Trigonal Nd3NiAu5 from first principles

The starting structure is that of Y3MnAu5 (R-3), with Y replaced by Nd, and Mn replaced by Ni.

Method
VASP relaxed the atoms and the lattice in PBE, with PBE PAW potentials (Ni_pv, Nd_3, Au), a 520 eV cutoff, Gaussian smearing of 0.1 eV and 4×4×4 k-points along the computed cell's own vectors. The spins are collinear and spin–orbit coupling is left out, so no moment has an orbital part. An atom's moment is the part within a sphere round it, so the atoms' moments needn't add up to the cell's.

Computing times, on virtual CPUs of a shared Intel Xeon server
Method | k-points | Work | Runs | Total CPU time
PBE (VASP) | 4×4×4 | 1 cell of 18 atoms, relaxed | 4 | 3.8 h
A total includes any relaxation, mostly from another method's geometry, and further runs for band edges, spin states, other properties or references, whose cells and meshes can differ.

The 4f electrons of Nd are frozen in the core, as in Nd³⁺, so no computed moment includes theirs. By Hund's rules the free ion has 3.27 μB, from spin and orbit together, and a crystal's field can lower that. The PBE formation energy is against the pure elements, each relaxed by the same method, and has no fitted corrections. In a test on known compounds, such values lay typically 0.05 eV per atom from measured enthalpies, and over 0.18 in one case of ten. It doesn't show whether the crystal is stable against other compounds.

Structure
The crystal is trigonal, R-3 (No. 148, hexagonal axes), with a = 8.669 Å, c = 18.584 Å. These and the sites are of the conventional cell, and the computed one has 18 atoms.

Element | Site | Position | Spin moment in PBE, without the 4f electrons of Nd (μB)
Ni | 6c | 0, 0, 0.3545 | 0.00
Nd | 18f | 0.2743, 0.2904, 0.0991 | 0.00
Au | 3a | 0, 0, 0 | 0.00
Au | 3b | 0, 0, 1/2 | 0.00
Au | 6c | 0, 0, 0.2090 | 0.00
Au | 18f | 0.3898, 0.0091, 0.0604 | 0.00

Results
Net spin moment of the 18-atom cell, without the 4f electrons of Nd: PBE gives 0.00 μB
Formation energy: PBE gives −0.643 eV/atom
Volume: PBE gives 22.40 Å³ per atom

In PBE the state given has no atom with a moment of 0.1 μB or more, and no gap or one of under 0.1 eV. Its spins started with sizes of 1.5 μB on Ni. The crystal was first relaxed from a start with parallel spins, and one other pattern of signs was then tried at that geometry. That ended with much the same moments as the first. An order that wasn't tried may lie lower. The relaxation kept the symmetry of the atoms and their starting spins. Any distortions of under 0.02 Å were then averaged out.